Relaxed structures: Hf2ZrMoN4

Shear strain was applied to Hf2ZrMoN4 between [1-100] and [0001]. The strain is the decrease of the right angle between them, in hundredths of a radian. Only the atoms relaxed in the strained cells.

Hf2ZrMoN4 (P3m1), +1.2% shear strain between [1-100] and [0001], relaxed in PBEsol (VASP):
{"group": "Cm", "cell": {"a": 5.268, "b": 3.042, "c": 11.361, "beta": 90.69}, "sites": [["Hf", "2a", 0.0003, 0, 0.0016], ["Hf", "2a", 0.4981, 0.5, 0.2529], ["Mo", "2a", 0.4997, 0.5, 0.4991], ["N", "2a", 0.166, 0.5, 0.3747], ["N", "2a", 0.1674, 0.5, 0.8823], ["N", "2a", 0.3327, 0, 0.1255], ["N", "2a", 0.3342, 0, 0.6161], ["Zr", "2a", 0.0016, 0, 0.7478]]}

Hf2ZrMoN4 (P3m1), +2.4% shear strain between [1-100] and [0001], relaxed in PBEsol (VASP):
{"group": "Cm", "cell": {"a": 5.268, "b": 3.042, "c": 11.362, "beta": 91.38}, "sites": [["Hf", "2a", 0.0006, 0, 0.0016], ["Hf", "2a", 0.4962, 0.5, 0.2529], ["Mo", "2a", 0.4995, 0.5, 0.4991], ["N", "2a", 0.1653, 0.5, 0.3747], ["N", "2a", 0.1679, 0.5, 0.8823], ["N", "2a", 0.3322, 0, 0.1255], ["N", "2a", 0.3352, 0, 0.6161], ["Zr", "2a", 0.0032, 0, 0.7478]]}

Hf2ZrMoN4 (P3m1), +3.6% shear strain between [1-100] and [0001], relaxed in PBEsol (VASP):
{"group": "Cm", "cell": {"a": 5.269, "b": 3.042, "c": 11.363, "beta": 92.06}, "sites": [["Hf", "2a", 0.001, 0, 0.0016], ["Hf", "2a", 0.4942, 0.5, 0.253], ["Mo", "2a", 0.4992, 0.5, 0.4991], ["N", "2a", 0.1644, 0.5, 0.3747], ["N", "2a", 0.1684, 0.5, 0.8823], ["N", "2a", 0.3319, 0, 0.1255], ["N", "2a", 0.3362, 0, 0.616], ["Zr", "2a", 0.0048, 0, 0.7477]]}
